Relaxed structures: BaMnAs2O8

One point defect at a time was put into BaMnAs2O8: O vacancy (site 1 of 3); As vacancy; H interstitial. The perfect cell has 36 atoms. Its lattice was held, and the atoms relaxed.

A neutral O vacancy (site 1 of 3) in BaMnAs2O8 (C2/m), 36-atom cell, spin-polarized, not the ground state, relaxed in HSE06:
35
Lattice="-0.5769 0 7.7682 8.1846 0 0.01 -4.0923 7.9863 -0.005" pbc="T T T"
Ba 4.168 2.672 0.06
Ba 0.076 5.314 0.055
O 5.404 0 0.825
O 1.573 2.961 0.888
O -2.52 5.026 0.883
As 4.875 0 2.404
O 0.075 1.268 2.375
As 0.946 2.722 2.401
As 5.039 5.264 2.406
O 4.167 6.719 2.38
O 3.872 1.382 2.54
O -0.22 6.604 2.535
O -0.177 3.987 2.624
O 3.916 3.999 2.629
O 5.97 0 3.622
O 1.945 2.583 3.748
O -2.147 5.403 3.743
Mn -0.265 0 3.762
Mn 3.781 2.66 3.945
Mn -0.311 5.326 3.94
O 5.63 2.683 4.109
O 1.538 5.303 4.104
O -0.359 1.325 5.131
O 3.733 6.662 5.136
O 3.618 1.357 5.288
O 3.581 3.934 5.338
O -0.511 4.052 5.333
O -0.474 6.63 5.283
As 2.553 0 5.385
As -1.441 2.62 5.351
As 2.651 5.367 5.356
O 1.975 0 6.948
O 6.173 2.461 6.91
O 2.08 5.526 6.905
Ba 7.444 0 7.682

A neutral O vacancy (site 1 of 3) in BaMnAs2O8 (C2/m), 36-atom cell, spin-polarized, not the ground state, relaxed in PBEsol:
35
Lattice="-0.6045 0 7.6683 8.1022 0 -0.025 -4.0511 8.0047 0.0125" pbc="T T T"
O 5.498 0 0.805
O 1.475 2.734 0.788
O -2.576 5.271 0.8
As 0.874 2.712 2.344
As 4.925 5.293 2.332
As 4.905 0 2.365
O -0.042 1.244 2.445
O 4.009 6.761 2.432
O 3.868 1.368 2.468
O -0.204 4.034 2.494
O 3.847 3.971 2.481
O -0.183 6.636 2.481
O 5.982 0 3.687
O 1.892 2.599 3.701
O -2.159 5.406 3.713
Mn -0.294 0 3.824
Mn 3.732 2.643 3.874
Mn -0.319 5.361 3.887
O 5.592 2.678 3.983
O 1.541 5.327 3.995
As 2.343 0 5.146
O 3.555 1.341 5.148
O 3.701 6.693 5.145
O -0.351 1.312 5.157
O -0.496 6.663 5.16
As -1.449 2.651 5.328
O 3.585 3.94 5.266
O -0.466 4.065 5.278
As 2.602 5.354 5.316
O 1.992 0 6.818
O 6.058 2.511 6.855
O 2.007 5.494 6.868
Ba -0.591 0 7.644
Ba 3.445 2.534 7.636
Ba -0.607 5.471 7.649

A neutral O vacancy (site 1 of 3) in BaMnAs2O8 (C2/m), 36-atom cell, spin-polarized, not the ground state, relaxed in r2SCAN:
35
Lattice="-0.6256 0 7.733 8.1148 0 -0.0466 -4.0574 8.009 0.0233" pbc="T T T"
O 5.497 0 0.822
O 1.452 2.717 0.816
O -2.605 5.292 0.84
As 4.918 5.304 2.343
As 4.903 0 2.373
As 0.86 2.705 2.367
O -0.054 1.257 2.491
O 3.873 1.36 2.482
O -0.196 4.03 2.515
O 3.862 3.979 2.491
O -0.184 6.649 2.506
O 4.004 6.752 2.468
O 5.971 0 3.677
O 1.888 2.614 3.7
O -2.169 5.395 3.723
Mn -0.3 0 3.874
Mn 3.731 2.645 3.884
Mn -0.326 5.364 3.907
O 5.593 2.671 4.022
O 1.536 5.338 4.045
As 2.358 0 5.191
O -0.387 1.318 5.215
O 3.539 1.338 5.173
O -0.518 6.67 5.196
O 3.67 6.691 5.191
O 3.584 3.954 5.268
O -0.474 4.055 5.291
As 2.598 5.35 5.347
As -1.46 2.659 5.371
O 1.994 0 6.848
O 6.063 2.565 6.872
O 2.006 5.444 6.895
Ba -0.61 0 7.724
Ba 3.426 2.57 7.689
Ba -0.631 5.439 7.713

A neutral As vacancy in BaMnAs2O8 (C2/m), 36-atom cell, spin-polarized, not the ground state, relaxed in HSE06 (doubtful):
35
Lattice="-0.5769 0 7.7682 8.1846 0 0.01 -4.0923 7.9863 -0.005" pbc="T T T"
Ba 4.184 2.826 0.147
Ba 0.092 5.16 0.142
O 5.37 0 0.814
O 1.529 2.75 0.909
O -2.563 5.236 0.904
As 4.894 0 2.413
O -0.179 1.291 2.417
As 0.871 2.64 2.435
As 4.963 5.347 2.44
O 3.914 6.695 2.421
O 3.906 1.375 2.546
O -0.186 6.611 2.541
O -0.172 3.969 2.596
O 3.921 4.017 2.601
O 6.003 0 3.633
Mn 7.891 0 3.805
O 1.893 2.492 3.764
O -2.199 5.495 3.759
O 1.4 0 3.946
Mn 3.744 2.597 3.967
Mn -0.348 5.389 3.962
O 5.584 2.703 4.172
O 1.491 5.284 4.167
O -0.458 1.327 5.202
O 3.634 6.659 5.207
As -1.486 2.666 5.404
O 3.505 3.868 5.384
O -0.587 4.119 5.379
As 2.606 5.32 5.409
O 3.879 1.12 5.457
O -0.213 6.867 5.452
O 3.144 0 5.619
O 6.156 2.553 6.987
O 2.063 5.433 6.982
Ba 7.239 0 7.696

A neutral As vacancy in BaMnAs2O8 (C2/m), 36-atom cell, spin-polarized, not the ground state, relaxed in PBEsol:
35
Lattice="-0.6045 0 7.6683 8.1022 0 -0.025 -4.0511 8.0047 0.0125" pbc="T T T"
Ba 4.143 2.794 0.122
Ba 0.092 5.211 0.134
O 5.284 0 0.75
O 1.49 2.809 0.875
O -2.561 5.196 0.887
As 4.829 0 2.375
O -0.258 1.319 2.372
As 0.827 2.671 2.412
As 4.878 5.334 2.399
O 3.793 6.686 2.359
O 3.816 1.386 2.485
O -0.235 6.619 2.497
O -0.235 4.015 2.591
O 3.816 3.99 2.578
O 5.935 0 3.623
Mn -0.25 0 3.739
O 1.342 0 3.813
O 1.847 2.502 3.772
O -2.204 5.502 3.784
Mn 3.699 2.575 3.926
Mn -0.352 5.43 3.939
O 5.544 2.716 4.031
O 1.493 5.288 4.044
O -0.419 1.319 5.168
O 3.632 6.686 5.156
O 3.847 1.169 5.307
As -1.463 2.67 5.347
O 3.506 3.868 5.326
O -0.545 4.137 5.339
As 2.588 5.334 5.334
O -0.204 6.835 5.32
O 3.075 0 5.434
O 6.077 2.563 6.905
O 2.026 5.442 6.917
Ba 7.109 0 7.554

A neutral As vacancy in BaMnAs2O8 (C2/m), 36-atom cell, spin-polarized, not the ground state, relaxed in r2SCAN:
35
Lattice="-0.6256 0 7.733 8.1148 0 -0.0466 -4.0574 8.009 0.0233" pbc="T T T"
Ba 4.135 2.789 0.098
Ba 0.078 5.22 0.121
O 5.297 0 0.772
O 1.467 2.767 0.897
O -2.591 5.242 0.92
As 4.826 0 2.382
O -0.266 1.321 2.411
As 0.809 2.662 2.428
As 4.866 5.347 2.405
O 3.792 6.688 2.388
O 3.824 1.376 2.499
O -0.234 6.633 2.522
O -0.228 4.009 2.6
O 3.829 4 2.576
O 5.916 0 3.626
Mn -0.292 0 3.785
O 1.363 0 3.848
O 1.833 2.492 3.768
O -2.225 5.517 3.792
Mn 3.696 2.581 3.934
Mn -0.362 5.428 3.957
O 5.546 2.717 4.069
O 1.488 5.292 4.092
O -0.444 1.329 5.209
O 3.613 6.68 5.186
O 3.497 3.88 5.336
O 3.848 1.162 5.363
As -1.476 2.677 5.389
O -0.56 4.129 5.359
As 2.581 5.332 5.366
O -0.209 6.846 5.386
O 3.086 0 5.52
O 6.079 2.588 6.917
O 2.021 5.421 6.94
Ba 7.136 0 7.614

A neutral H interstitial in BaMnAs2O8 (C2/m), 36-atom cell, spin-polarized, not the ground state, relaxed in HSE06:
37
Lattice="-0.5769 0 7.7682 8.1846 0 0.01 -4.0923 7.9863 -0.005" pbc="T T T"
Ba 4.089 2.648 0.041
Ba 0.088 5.301 0.093
O -2.484 4.941 0.803
O 5.503 0.058 0.851
O 1.491 2.882 0.907
As 4.933 5.254 2.228
O 4.054 6.653 2.215
As 4.973 0.038 2.421
O -0.053 1.33 2.455
As 0.913 2.711 2.45
O 3.941 1.385 2.573
O 3.913 3.951 2.564
O -0.09 6.627 2.56
O -0.152 4.038 2.671
O -2.182 5.5 3.602
O 6.045 0.042 3.685
O 1.963 2.64 3.755
H -2.34 6.51 3.84
Mn -0.299 0.045 3.873
Mn 3.807 2.684 3.94
Mn -0.23 5.359 3.963
O 5.642 2.756 4.133
O 1.556 5.321 4.16
O -2.478 7.863 4.15
O 3.666 1.405 5.314
O 3.634 3.971 5.308
O -0.429 6.67 5.329
O 3.626 6.701 5.283
O -0.393 1.486 5.351
As -1.49 2.735 5.443
O -0.569 4.181 5.354
As 2.661 0.051 5.471
As 2.644 5.346 5.455
O 2.03 0.091 6.994
O 6.065 2.695 6.984
O 2.055 5.336 6.997
Ba 7.504 0.185 7.727

A neutral H interstitial in BaMnAs2O8 (C2/m), 36-atom cell, spin-polarized, not the ground state, relaxed in r2SCAN:
37
Lattice="-0.6256 0 7.733 8.1148 0 -0.0466 -4.0574 8.009 0.0233" pbc="T T T"
Ba 4.048 2.661 0.004
Ba 0.064 5.319 0.079
O 5.457 0.061 0.802
O -2.529 5.044 0.792
O 1.448 2.84 0.87
As 4.825 5.288 2.184
O 3.917 6.677 2.231
As 4.9 0.041 2.368
O -0.135 1.342 2.446
As 0.859 2.709 2.419
O 3.855 1.386 2.509
O 3.826 3.958 2.494
O -0.147 6.658 2.523
O -0.195 4.059 2.611
O -2.213 5.506 3.627
O 5.938 0.043 3.677
O 1.896 2.649 3.747
Mn -0.335 0.046 3.877
Mn 3.752 2.69 3.887
Mn -0.246 5.372 3.926
H -2.355 6.526 3.852
O 5.599 2.761 4.038
O 1.553 5.347 4.087
O -2.475 7.895 4.124
O 3.648 1.401 5.273
O -0.395 1.47 5.344
O 3.62 3.986 5.261
O -0.522 4.167 5.318
O -0.43 6.68 5.315
O 3.601 6.715 5.273
As 2.633 0.05 5.431
As -1.481 2.743 5.428
As 2.611 5.354 5.418
O 5.999 2.743 6.918
O 2.002 0.083 6.96
O 2.002 5.319 6.96
Ba -0.699 0.164 7.7
